Relaxed structures: Ge2SbSe3

Sheets with different numbers of layers were taken from layered Ge2SbSe3, stacked as in the bulk. Each sheet stands free in vacuum, and its atoms and in-plane lattice relaxed.

A sheet of Ge2SbSe3 (P21/m), 2 layers, relaxed in r2SCAN+rVV10:
24
Lattice="3.7264 0 0 0 13.0589 0 0 0 24.7531" pbc="T T F"
Se 2.795 5.497 6.65
Se 0.932 8.706 7.551
Se 0.932 12.666 7.556
Ge 0.932 6.041 8.131
Ge 2.795 1.204 8.23
Sb 2.795 9.456 9.237
Sb 0.932 3.54 9.342
Ge 0.932 11.838 9.96
Ge 2.795 6.908 10.452
Se 2.795 0.393 10.604
Se 2.795 4.178 11.051
Se 0.932 7.492 11.945
Se 2.795 10.567 12.808
Se 0.932 0.822 13.702
Se 0.932 4.607 14.149
Ge 0.932 11.151 14.301
Ge 2.795 6.221 14.793
Sb 2.795 1.46 15.411
Sb 0.932 8.603 15.516
Ge 0.932 3.796 16.523
Ge 2.795 12.018 16.622
Se 2.795 5.393 17.197
Se 2.795 9.353 17.202
Se 0.932 12.562 18.104

A sheet of Ge2SbSe3 (P21/m), 2 layers, relaxed in rVV10:
24
Lattice="3.8054 0 0 0 13.4704 0 0 0 24.7531" pbc="T T F"
Se 2.854 5.366 6.63
Se 0.951 8.837 7.471
Se 0.951 12.939 7.455
Ge 2.854 1.113 8.101
Ge 0.951 6.046 8.096
Sb 2.854 9.61 9.17
Sb 0.951 3.552 9.456
Ge 0.951 12.146 9.966
Ge 2.854 7.071 10.53
Se 2.854 0.339 10.588
Se 2.854 4.191 11.189
Se 0.951 7.805 12.007
Se 2.854 10.823 12.746
Se 0.951 0.966 13.564
Se 0.951 4.819 14.165
Ge 0.951 11.557 14.223
Ge 2.854 6.482 14.787
Sb 2.854 1.605 15.297
Sb 0.951 9.018 15.583
Ge 0.951 4.044 16.652
Ge 2.854 12.582 16.657
Se 2.854 5.689 17.298
Se 2.854 9.791 17.282
Se 0.951 13.262 18.123
